Relaxed structures: YB2

In YB2, one B atom in 16 was replaced by C or S. All runs used one cell of 24 atoms, in which the atoms and the lattice relaxed.

C substituting for B in YB2 (P6/mmm), 1 in 16, relaxed in r2SCAN (VASP):
{"group": "P-6m2", "cell": {"a": 6.538, "c": 7.742}, "sites": [["B", "1b", 0, 0, 0.5], ["B", "1e", "2/3", "1/3", 0], ["B", "1f", "2/3", "1/3", 0.5], ["B", "3j", 0.165, 0.3301, 0], ["B", "3j", 0.5022, 0.0044, 0], ["B", "3k", 0.1666, 0.3332, 0.5], ["B", "3k", 0.5008, 0.0015, 0.5], ["C", "1a", 0, 0, 0], ["Y", "2h", "1/3", "2/3", 0.2514], ["Y", "6n", 0.3304, 0.1652, 0.2503]]}

C substituting for B in YB2 (P6/mmm), 1 in 16, relaxed in PBEsol (Quantum ESPRESSO):
{"group": "P-6m2", "cell": {"a": 6.483, "c": 7.665}, "sites": [["B", "1b", 0, 0, 0.5], ["B", "1e", "2/3", "1/3", 0], ["B", "1f", "2/3", "1/3", 0.5], ["B", "3j", 0.1639, 0.3277, 0], ["B", "3j", 0.502, 0.004, 0], ["B", "3k", 0.1667, 0.3335, 0.5], ["B", "3k", 0.5006, 0.0012, 0.5], ["C", "1a", 0, 0, 0], ["Y", "2h", "1/3", "2/3", 0.2508], ["Y", "6n", 0.3308, 0.1654, 0.2504]]}

S substituting for B in YB2 (P6/mmm), 1 in 16, relaxed in r2SCAN (VASP):
{"group": "P-6m2", "cell": {"a": 6.609, "c": 7.824}, "sites": [["B", "1b", 0, 0, 0.5], ["B", "1e", "2/3", "1/3", 0], ["B", "1f", "2/3", "1/3", 0.5], ["B", "3j", 0.0009, 0.5005, 0], ["B", "3j", 0.1872, 0.3743, 0], ["B", "3k", 0.1649, 0.3298, 0.5], ["B", "3k", 0.5018, 0.0036, 0.5], ["S", "1a", 0, 0, 0], ["Y", "2h", "1/3", "2/3", 0.2611], ["Y", "6n", 0.3357, 0.1678, 0.255]]}

S substituting for B in YB2 (P6/mmm), 1 in 16, relaxed in PBEsol (Quantum ESPRESSO):
{"group": "P-6m2", "cell": {"a": 6.549, "c": 7.736}, "sites": [["B", "1b", 0, 0, 0.5], ["B", "1e", "2/3", "1/3", 0], ["B", "1f", "2/3", "1/3", 0.5], ["B", "3j", 0.1848, 0.3697, 0], ["B", "3j", 0.5004, 0.0008, 0], ["B", "3k", 0.1655, 0.331, 0.5], ["B", "3k", 0.5012, 0.0024, 0.5], ["S", "1a", 0, 0, 0], ["Y", "2h", "1/3", "2/3", 0.2594], ["Y", "6n", 0.3356, 0.1678, 0.2548]]}
